Relaxed structures: MgV3O4F4

One point defect at a time was put into MgV3O4F4: O vacancy (site 1 of 4); O vacancy (site 3 of 4); V vacancy (next to 6 O). The perfect cell has 24 atoms. Its lattice was held, and the atoms relaxed.

MgV3O4F4 (Pm), spin-polarized, relaxed in r2SCAN (VASP):
{"group": "Pm", "cell": {"a": 4.729, "b": 3.011, "c": 9.65, "beta": 90.25}, "sites": [["F", "1a", 0.239, 0, 0.8327], ["F", "1a", 0.684, 0, 0.1362], ["F", "1b", 0.1966, 0.5, 0.0896], ["F", "1b", 0.8275, 0.5, 0.8943], ["Mg", "1a", 0.9925, 0, 0.0004], ["O", "1a", 0.3084, 0, 0.3313], ["O", "1a", 0.8633, 0, 0.6377], ["O", "1b", 0.3616, 0.5, 0.5936], ["O", "1b", 0.7331, 0.5, 0.3952], ["V", "1a", 0.5619, 0, 0.5052], ["V", "1b", 0.0604, 0.5, 0.7097], ["V", "1b", 0.485, 0.5, 0.2534]]}

MgV3O4F4 (Pm), spin-polarized, relaxed in PBEsol (VASP):
{"group": "Pm", "cell": {"a": 4.78, "b": 2.988, "c": 9.561, "beta": 90.45}, "sites": [["F", "1a", 0.242, 0, 0.1641], ["F", "1a", 0.6543, 0, 0.8676], ["F", "1b", 0.167, 0.5, 0.9038], ["F", "1b", 0.825, 0.5, 0.112], ["Mg", "1a", 0.9739, 0, 0.9994], ["O", "1a", 0.3077, 0, 0.662], ["O", "1a", 0.8919, 0, 0.3666], ["O", "1b", 0.3859, 0.5, 0.4045], ["O", "1b", 0.7329, 0.5, 0.6099], ["V", "1a", 0.5905, 0, 0.4947], ["V", "1b", 0.082, 0.5, 0.2922], ["V", "1b", 0.4601, 0.5, 0.7439]]}

A neutral O vacancy (site 1 of 4) in MgV3O4F4 (Pm), 24-atom cell, spin-polarized, relaxed in r2SCAN (VASP):
23
Lattice="-4.7286 -3.0105 -0.0005 4.7286 -3.0105 0.0005 -0.0434 -3.0105 9.6496" pbc="T T T"
Mg 4.661 -3.011 0.016
F 0.884 -4.508 0.866
F 0.884 -1.513 0.866
F -1.585 -3.011 1.273
F 3.26 -3.011 1.356
V -2.481 -4.525 2.449
V 2.248 -4.506 2.45
O 1.406 -3.011 3.186
O 1.51 -6.021 3.284
O 3.477 -4.56 3.825
O -1.252 -4.472 3.824
V -2.066 -6.021 4.815
V -2.054 -3.011 4.888
O -3.002 -4.513 5.732
O 1.727 -4.519 5.733
O -0.665 -6.021 6.13
V 0.27 -7.511 6.857
V 0.27 -4.531 6.857
F -3.689 -6.021 8.018
F 1.1 -6.021 8.057
F -0.89 -7.54 8.613
F -0.89 -4.502 8.613
Mg -0.131 -6.021 9.646

A neutral O vacancy (site 1 of 4) in MgV3O4F4 (Pm), 24-atom cell, spin-polarized, relaxed in PBEsol (VASP):
23
Lattice="-4.7804 -2.988 -0.0296 4.7804 -2.988 0.0296 0.0155 -2.988 9.5612" pbc="T T T"
Mg 4.714 -2.988 0.039
F 0.89 -4.471 0.878
F 0.89 -1.505 0.878
F -1.551 -2.988 1.286
F 3.236 -2.988 1.356
V -2.522 -4.487 2.452
V 2.259 -4.476 2.482
O 1.508 -5.976 3.146
O 1.479 -2.988 3.251
O 3.509 -4.518 3.846
O -1.271 -4.446 3.817
V -2.067 -5.976 4.849
V -1.856 -2.988 4.929
O -2.995 -4.457 5.671
O 1.785 -4.507 5.7
O -0.611 -5.976 6.07
V 0.288 -7.506 6.713
V 0.288 -4.446 6.713
F -3.667 -5.976 7.854
F 1.123 -5.976 7.951
F -0.837 -7.5 8.49
F -0.837 -4.452 8.49
Mg -0.067 -5.976 9.532

A neutral O vacancy (site 3 of 4) in MgV3O4F4 (Pm), 24-atom cell, spin-polarized, relaxed in r2SCAN (VASP):
23
Lattice="-4.7286 -3.0105 -0.0005 4.7286 -3.0105 0.0005 -0.0434 -3.0105 9.6496" pbc="T T T"
F 0.876 -4.516 0.828
F 0.981 -1.505 0.829
F 3.302 -3.091 1.351
F -1.427 -2.93 1.351
V -2.359 -4.516 2.378
V 2.165 -4.516 2.418
O 1.522 -6.028 3.259
O 1.522 -3.003 3.259
O -1.226 -4.516 3.841
V -2.154 -5.918 4.927
V -2.154 -3.113 4.927
O 1.736 -4.516 5.66
O -3.12 -4.516 5.778
O -0.69 -5.999 6.123
O -0.69 -3.033 6.123
V 0.29 -4.516 6.809
V 0.157 -7.526 6.896
F -3.645 -6.014 8.029
F 1.083 -6.028 8.03
F -0.86 -4.516 8.609
F -0.915 -7.526 8.662
Mg -0.08 -6 9.63
Mg -0.08 -3.032 9.63

A neutral O vacancy (site 3 of 4) in MgV3O4F4 (Pm), 24-atom cell, spin-polarized, relaxed in PBEsol (VASP):
23
Lattice="-4.7804 -2.988 -0.0296 4.7804 -2.988 0.0296 0.0155 -2.988 9.5612" pbc="T T T"
F 0.756 -4.482 0.863
F 0.819 -1.494 0.93
F 3.177 -3.031 1.315
F -1.603 -2.945 1.286
V -2.511 -4.482 2.421
V 2.102 -4.482 2.387
O 1.578 -5.967 3.318
O 1.578 -2.997 3.318
O -1.176 -4.482 3.742
V -2.029 -5.864 4.864
V -2.029 -3.1 4.864
O 1.948 -4.482 5.642
O -2.956 -4.482 5.76
O -0.508 -5.975 6.009
O -0.508 -2.989 6.009
V 0.428 -4.482 6.711
V 0.309 -7.47 6.812
F -3.632 -5.983 7.962
F 1.149 -5.969 7.991
F -0.889 -7.47 8.497
F -0.843 -4.482 8.455
Mg -0.127 -5.954 9.533
Mg 4.654 -5.998 9.563

A neutral V vacancy (next to 6 O) in MgV3O4F4 (Pm), 24-atom cell, spin-polarized, relaxed in r2SCAN (VASP):
23
Lattice="-4.7286 -3.0105 -0.0005 4.7286 -3.0105 0.0005 -0.0434 -3.0105 9.6496" pbc="T T T"
Mg 0.029 -3.011 0.013
Mg 0.006 -6.021 0.058
F 1.007 -4.491 0.84
F 1.007 -1.53 0.84
F 3.212 -3.011 1.332
F -1.422 -3.011 1.38
V -2.402 -4.482 2.533
V 2.326 -4.549 2.533
O 1.38 -6.021 2.969
O 1.43 -3.011 3.197
O -1.258 -4.625 3.736
O 3.47 -4.407 3.737
V -2.193 -6.021 4.847
O -3.21 -4.705 5.746
O 1.519 -4.326 5.747
O -0.706 -6.021 6.159
O -0.688 -3.011 6.382
V 0.21 -7.547 6.797
V 0.21 -4.495 6.797
F 1.066 -6.021 7.935
F -3.633 -6.021 8.053
F -0.817 -7.515 8.653
F -0.817 -4.527 8.653

A neutral V vacancy (next to 6 O) in MgV3O4F4 (Pm), 24-atom cell, spin-polarized, relaxed in PBEsol (VASP):
23
Lattice="-4.7804 -2.988 -0.0296 4.7804 -2.988 0.0296 0.0155 -2.988 9.5612" pbc="T T T"
Mg -0.018 -2.988 0.02
Mg 4.748 -2.988 0.073
F 0.944 -4.463 0.895
F 0.944 -1.513 0.895
F -1.527 -2.988 1.334
F 3.18 -2.988 1.327
V -2.468 -4.467 2.519
V 2.312 -4.497 2.549
O 1.452 -5.976 3.031
O 1.435 -2.988 3.215
O -1.248 -4.589 3.654
O 3.533 -4.375 3.683
V -2.122 -5.976 4.782
O -3.119 -4.678 5.688
O 1.662 -4.286 5.717
O -0.596 -5.976 6.036
O -0.569 -2.988 6.279
V 0.308 -7.484 6.713
V 0.308 -4.468 6.713
F 1.133 -5.976 7.882
F -3.613 -5.976 7.966
F -0.782 -7.458 8.545
F -0.782 -4.494 8.545
